Relaxed structures: TiPtSi

In TiPtSi, every Ti atom was replaced by Zr, Hf or W. Each began in the structure of TiPtSi, and the atoms and the lattice relaxed within its symmetry.

WPtSi (Pnma), relaxed in PBEsol:
{"group": "Pnma", "cell": {"a": 5.952, "b": 3.974, "c": 7.253}, "sites": [["Pt", "4c", 0.1478, 0.75, 0.9273], ["Si", "4c", 0.2479, 0.75, 0.6153], ["W", "4c", 0.0276, 0.75, 0.328]]}

WPtSi (Pnma), held on the lattice of TiPtSi, relaxed in PBEsol:
{"group": "Pnma", "cell": {"a": 6.301, "b": 3.779, "c": 7.327}, "sites": [["Pt", "4c", 0.1517, 0.75, 0.9244], ["Si", "4c", 0.2302, 0.25, 0.1234], ["W", "4c", 0.0251, 0.75, 0.3494]]}
